RuFeIr3 (C2/m)

The starting structure is a calculated one from the Alexandria database (agm005742971).

The geometry is from PBEsol (our DFT code, 420 eV cutoff) under symmetry constraints. Single-point runs followed with the hybrid HSE06 (our DFT code). Values from the machine-learned potential PET-OMat-S follow a separate relaxation.

Computing times, on virtual CPUs of a shared AMD EPYC server
Method | k-points | One run
PBEsol (our DFT code) | 13×13×4 | 2.9 min on 2 CPUs
r2SCAN (VASP) | 13×13×4 | not given
TM (VASP) | 13×13×4 | not given
HSE06 (our DFT code) | 12×12×4 | 2 min on 16 CPUs
HSEsol (our DFT code) | 12×12×4 | 2.3 min on 16 CPUs
PET-OMat-S | n/a | under 1 s on 1 CPU
PBEsol+DMFT (w2dynamics) | 14×14×4 | not given
One run is the wall time to compute the 10-atom cell from scratch, at fixed geometry with those k-points, plus any analysis of its bands, orbitals and charges, which differs between methods. DMFT's k-points and times are for primitive cells, which can have fewer atoms, and one run covers its bands and all the iterations of its loop.

HSE06 tends to make a metal's bands too wide and its moments too large, so a GGA is often nearer to measurement. The density of states is a broadened average over interpolated bands, and can be 20% or more from the value at the Fermi level itself. Bulk RuFeIr3 was computed with parallel spins. At its relaxed geometry under PBEsol, the lower of two antiparallel starts ends within 15 meV per magnetic atom, so the true order is left open.

data_RuFeIr3
_symmetry_space_group_name_H-M 'C2/m'
_symmetry_Int_Tables_number 12
_cell_length_a 9.74
_cell_length_b 2.694
_cell_length_c 10.178
_cell_angle_alpha 90
_cell_angle_beta 93.59
_cell_angle_gamma 90
loop_
_atom_site_label
_atom_site_fract_x
_atom_site_fract_y
_atom_site_fract_z
Fe1 0.1348 0 0.4852
Ru1 0.3333 0 0.0842
Ir1 0.0679 0 0.1174
Ir2 0.2651 0 0.7092
Ir3 0.468 0 0.3271

Property | Method and value
Formation energy (eV/atom) | PBEsol gives −0.032, PET-OMat-S gives −0.030
Spin moment per atom (μB) | PBEsol gives 0.41, HSE06 gives 0.72
Volume per atom (Å³) | PBEsol gives 13.33, PET-OMat-S gives 13.83
Bulk modulus (GPa) | PBEsol gives 313, PET-OMat-S gives 120
Density of states at E_F (states/eV per atom) | PBEsol gives 0.99, HSE06 gives 0.60
Shear modulus (GPa) | PBEsol gives 165, PET-OMat-S gives 138

It has no band gap in PBEsol, and the states at the Fermi level are mainly Ir d and Fe d. It has none in HSE06 or HSEsol either. Dynamical mean-field theory (PBEsol+DMFT in w2dynamics; U = 6.6 eV and J = 0.82 eV on Fe d; U = 4.7 eV and J = 0.62 eV on Ru d) describes the paramagnet at 600 K. Such results depend on U and J. The paramagnet is a metal whose quasiparticles are damped, so its mass enhancement is rough. It has a mass enhancement of 1.8 and unscreened d moments of up to 1.3 μB.

At 0 K, PBEsol finds no imaginary vibration at the zone centre.